Relaxed structures: TaNbC2

In TaNbC2, every Nb atom was replaced by Ti, V or Zr. Each began in the structure of TaNbC2, and the atoms and the lattice relaxed within its symmetry.

TaNbC2 (Pmmn), relaxed in PBEsol (VASP):
{"group": "Pmmn", "origin": 2, "cell": {"a": 3.148, "b": 4.433, "c": 6.297}, "sites": [["C", "2b", 0.25, 0.75, 0.3726], ["C", "2b", 0.25, 0.75, 0.8773], ["Nb", "2a", 0.25, 0.25, 0.3765], ["Ta", "2a", 0.25, 0.25, 0.8736]]}

TaNbC2 (Pmmn), relaxed in LDA (GPAW):
{"group": "Pmmn", "origin": 2, "cell": {"a": 3.125, "b": 4.402, "c": 6.251}, "sites": [["C", "2b", 0.25, 0.75, 0.3727], ["C", "2b", 0.25, 0.75, 0.8771], ["Nb", "2a", 0.25, 0.25, 0.3763], ["Ta", "2a", 0.25, 0.25, 0.8738]]}

TaNbC2 (Pmmn), relaxed in TM (VASP):
{"group": "Pmmn", "origin": 2, "cell": {"a": 3.157, "b": 4.444, "c": 6.314}, "sites": [["C", "2b", 0.25, 0.75, 0.3721], ["C", "2b", 0.25, 0.75, 0.8776], ["Nb", "2a", 0.25, 0.25, 0.3765], ["Ta", "2a", 0.25, 0.25, 0.8736]]}

TaTiC2 (Pmmn), relaxed in r2SCAN (VASP):
{"group": "Pmmn", "origin": 2, "cell": {"a": 3.119, "b": 4.405, "c": 6.227}, "sites": [["C", "2b", 0.25, 0.75, 0.3771], ["C", "2b", 0.25, 0.75, 0.8722], ["Ta", "2a", 0.25, 0.25, 0.8706], ["Ti", "2a", 0.25, 0.25, 0.3784]]}

TaTiC2 (Pmmn), relaxed in PBEsol (VASP):
{"group": "Pmmn", "origin": 2, "cell": {"a": 3.097, "b": 4.377, "c": 6.181}, "sites": [["C", "2b", 0.25, 0.75, 0.3783], ["C", "2b", 0.25, 0.75, 0.8713], ["Ta", "2a", 0.25, 0.25, 0.8708], ["Ti", "2a", 0.25, 0.25, 0.3781]]}

TaTiC2 (Pmmn), relaxed in LDA (GPAW):
{"group": "Pmmn", "origin": 2, "cell": {"a": 3.075, "b": 4.345, "c": 6.136}, "sites": [["C", "2b", 0.25, 0.75, 0.378], ["C", "2b", 0.25, 0.75, 0.8716], ["Ta", "2a", 0.25, 0.25, 0.8709], ["Ti", "2a", 0.25, 0.25, 0.3781]]}

TaVC2 (Pmmn), relaxed in PBEsol (VASP):
{"group": "Pmmn", "origin": 2, "cell": {"a": 3.049, "b": 4.313, "c": 6.059}, "sites": [["C", "2b", 0.25, 0.75, 0.387], ["C", "2b", 0.25, 0.75, 0.8676], ["Ta", "2a", 0.25, 0.25, 0.8654], ["V", "2a", 0.25, 0.25, 0.3816]]}

TaVC2 (Pmmn), relaxed in LDA (GPAW):
{"group": "Pmmn", "origin": 2, "cell": {"a": 3.026, "b": 4.283, "c": 6.016}, "sites": [["C", "2b", 0.25, 0.75, 0.3869], ["C", "2b", 0.25, 0.75, 0.8678], ["Ta", "2a", 0.25, 0.25, 0.8654], ["V", "2a", 0.25, 0.25, 0.3815]]}

TaVC2 (Pmmn), relaxed in TM (VASP):
{"group": "Pmmn", "origin": 2, "cell": {"a": 3.059, "b": 4.326, "c": 6.078}, "sites": [["C", "2b", 0.25, 0.75, 0.3864], ["C", "2b", 0.25, 0.75, 0.8681], ["Ta", "2a", 0.25, 0.25, 0.8656], ["V", "2a", 0.25, 0.25, 0.3802]]}

TaZrC2 (Pmmn), relaxed in LDA (GPAW):
{"group": "Pmmn", "origin": 2, "cell": {"a": 3.183, "b": 4.517, "c": 6.395}, "sites": [["C", "2b", 0.25, 0.75, 0.3636], ["C", "2b", 0.25, 0.75, 0.8837], ["Ta", "2a", 0.25, 0.25, 0.8756], ["Zr", "2a", 0.25, 0.25, 0.3732]]}

TaZrC2 (Pmmn), held on the lattice of TaNbC2, relaxed in r2SCAN (VASP):
{"group": "Pmmn", "origin": 2, "cell": {"a": 3.17, "b": 4.46, "c": 6.34}, "sites": [["C", "2b", 0.25, 0.75, 0.3637], ["C", "2b", 0.25, 0.75, 0.8835], ["Ta", "2a", 0.25, 0.25, 0.8755], ["Zr", "2a", 0.25, 0.25, 0.3736]]}

TaZrC2 (Pmmn), held on the lattice of TaNbC2, relaxed in PBEsol (VASP):
{"group": "Pmmn", "origin": 2, "cell": {"a": 3.149, "b": 4.433, "c": 6.297}, "sites": [["C", "2b", 0.25, 0.75, 0.3643], ["C", "2b", 0.25, 0.75, 0.8831], ["Ta", "2a", 0.25, 0.25, 0.8756], ["Zr", "2a", 0.25, 0.25, 0.3737]]}

TaZrC2 (Pmmn), held on the lattice of TaNbC2, relaxed in LDA (GPAW):
{"group": "Pmmn", "origin": 2, "cell": {"a": 3.126, "b": 4.402, "c": 6.25}, "sites": [["C", "2b", 0.25, 0.75, 0.3645], ["C", "2b", 0.25, 0.75, 0.8828], ["Ta", "2a", 0.25, 0.25, 0.8756], ["Zr", "2a", 0.25, 0.25, 0.3737]]}
